Relaxed structures: Sr3V2O8

In Sr3V2O8, every V atom was replaced by Sb or Bi. Each began in the structure of Sr3V2O8, and the atoms and the lattice relaxed within its symmetry.

Sr3Sb2O8 (R-3m), unstable to distortion according to a learned potential, relaxed in HSE06 (VASP):
{"group": "R-3m", "cell": {"a": 5.976, "c": 20.14}, "sites": [["O", "6c", 0, 0, 0.312], ["O", "18h", 0.0104, 0.5052, 0.7675], ["Sb", "6c", 0, 0, 0.4043], ["Sr", "3a", 0, 0, 0], ["Sr", "6c", 0, 0, 0.1953]]}

Sr3Sb2O8 (R-3m), unstable to distortion according to a learned potential, relaxed in PBEsol (VASP):
{"group": "R-3m", "cell": {"a": 5.918, "c": 20.179}, "sites": [["O", "6c", 0, 0, 0.312], ["O", "18h", 0.0168, 0.5084, 0.7683], ["Sb", "6c", 0, 0, 0.405], ["Sr", "3a", 0, 0, 0], ["Sr", "6c", 0, 0, 0.1963]]}

Sr3Bi2O8 (R-3m), unstable to distortion according to a learned potential, relaxed in HSE06 (VASP):
{"group": "R-3m", "cell": {"a": 6.147, "c": 20.277}, "sites": [["Bi", "6c", 0, 0, 0.4043], ["O", "6c", 0, 0, 0.3079], ["O", "18h", 0.0209, 0.5105, 0.7675], ["Sr", "3a", 0, 0, 0], ["Sr", "6c", 0, 0, 0.1931]]}

Sr3Bi2O8 (R-3m), held on the lattice of Sr3V2O8, relaxed in HSE06 (VASP):
{"group": "R-3m", "cell": {"a": 5.643, "c": 20.059}, "sites": [["Bi", "6c", 0, 0, 0.4054], ["O", "6c", 0, 0, 0.3092], ["O", "18h", 0.038, 0.519, 0.7703], ["Sr", "3a", 0, 0, 0], ["Sr", "6c", 0, 0, 0.1978]]}

Sr3Bi2O8 (R-3m), held on the lattice of Sr3V2O8, relaxed in PBEsol (VASP):
{"group": "R-3m", "cell": {"a": 5.582, "c": 20.047}, "sites": [["Bi", "6c", 0, 0, 0.4063], ["O", "6c", 0, 0, 0.3093], ["O", "18h", 0.0453, 0.5226, 0.7711], ["Sr", "3a", 0, 0, 0], ["Sr", "6c", 0, 0, 0.1992]]}
